Relaxed structures: HfZrCN

Biaxial strain was applied to HfZrCN in the (0001) plane. Positive strain is tensile. The atoms and the rest of the lattice relaxed, so that the only stress is the imposed one.

HfZrCN (P-6m2), relaxed in PBE (Quantum ESPRESSO):
{"group": "P-6m2", "cell": {"a": 3.223, "c": 11.04}, "sites": [["C", "2g", 0, 0, 0.3712], ["Hf", "2h", "1/3", "2/3", 0.2539], ["N", "2g", 0, 0, 0.1224], ["Zr", "1e", "2/3", "1/3", 0], ["Zr", "1f", "2/3", "1/3", 0.5]]}

HfZrCN (P-6m2), -1% biaxial strain in the (0001) plane, relaxed in PBE (Quantum ESPRESSO):
{"group": "P-6m2", "cell": {"a": 3.19, "c": 11.083}, "sites": [["C", "2g", 0, 0, 0.3711], ["Hf", "2h", "1/3", "2/3", 0.2535], ["N", "2g", 0, 0, 0.1225], ["Zr", "1e", "2/3", "1/3", 0], ["Zr", "1f", "2/3", "1/3", 0.5]]}

HfZrCN (P-6m2), -2% biaxial strain in the (0001) plane, relaxed in PBE (Quantum ESPRESSO):
{"group": "P-6m2", "cell": {"a": 3.158, "c": 11.128}, "sites": [["C", "2g", 0, 0, 0.3711], ["Hf", "2h", "1/3", "2/3", 0.2533], ["N", "2g", 0, 0, 0.1225], ["Zr", "1e", "2/3", "1/3", 0], ["Zr", "1f", "2/3", "1/3", 0.5]]}

HfZrCN (P-6m2), -3% biaxial strain in the (0001) plane, relaxed in PBE (Quantum ESPRESSO):
{"group": "P-6m2", "cell": {"a": 3.126, "c": 11.177}, "sites": [["C", "2g", 0, 0, 0.371], ["Hf", "2h", "1/3", "2/3", 0.253], ["N", "2g", 0, 0, 0.1226], ["Zr", "1e", "2/3", "1/3", 0], ["Zr", "1f", "2/3", "1/3", 0.5]]}

HfZrCN (P-6m2), -3% biaxial strain in the (0001) plane, other dimensions held, relaxed in PBE (Quantum ESPRESSO):
{"group": "P-6m2", "cell": {"a": 3.126, "c": 11.04}, "sites": [["C", "2g", 0, 0, 0.3712], ["Hf", "2h", "1/3", "2/3", 0.2528], ["N", "2g", 0, 0, 0.1227], ["Zr", "1e", "2/3", "1/3", 0], ["Zr", "1f", "2/3", "1/3", 0.5]]}
